Crystal record: TiVMo2 (P4mm)

TiVMo2 was modelled from TiTaMo2 (P4mm; itself made from Ti by substitution) by replacing Ta by V.

Structure relaxed by PBEsol in a DFT program. Relaxed separately: the machine-learned potential PET-MAD-S 1.6.

Computing times, on virtual CPUs of a shared Intel Xeon (Granite Rapids) server
Method | k-points | One run
PBEsol | 12×12×6 | 41 s on 1 CPU
r2SCAN | 12×12×6 | 68 s on 1 CPU
PET-MAD-S 1.6 | n/a | under 1 s on 1 CPU
One run is the wall time to compute the 4-atom cell from scratch, at fixed geometry with those k-points, plus any analysis of its bands, orbitals and charges, which differs between methods.

The plasma energy is the unscreened one, from the bands' slopes on the Fermi surface, which was sampled on a fine grid of its own, and not on the k-mesh. It is not the plasmon's energy, which is shifted by transitions between bands. Among metals that have been measured, Drude fits to optical data mostly come within 10% of such values for simple and noble metals. They are up to about 40% lower for transition metals and their compounds, and lower still for strongly correlated ones. The mean over directions is a root mean square. The resistivity is only the part that phonons cause in a perfect, ordered crystal, by the Boltzmann equation with harmonic phonons and no thermal expansion. In tests, half of 39 compounds measured 1.2 to 2 times PBEsol's, in part from their defects. A third measured more, carbides often several times as much, and a few somewhat less. The mean over directions is the inverse of the mean conductivity, and is near a polycrystal's value.

{"space_group": "P4mm (No. 99)", "abc_angstrom": [3.079, 3.079, 6.245], "angles": [90, 90, 90], "sites": [["Ti", "1b", 0.5, 0.5, 0.7527], ["Mo", "1a", 0, 0, 0.4926], ["Mo", "1b", 0.5, 0.5, 0.246], ["V", "1a", 0, 0, 0.0087]]}

Property | Method and value
Formation energy (eV/atom) | PBEsol gives −0.077, PET-MAD-S 1.6 gives −0.109
Volume per atom (Å³) | PBEsol gives 14.80, PET-MAD-S 1.6 gives 15.38
Resistivity from phonons at 300 K (mean over directions), in μΩ cm | PBEsol gives 17.0
Drude plasma energy (mean over directions), in eV | PBEsol gives 6.35

It has no band gap in PBEsol, and the states at the Fermi level are mainly V d, Mo d and Ti d.

At 0 K, PBEsol finds no imaginary vibration in a supercell of 72 atoms.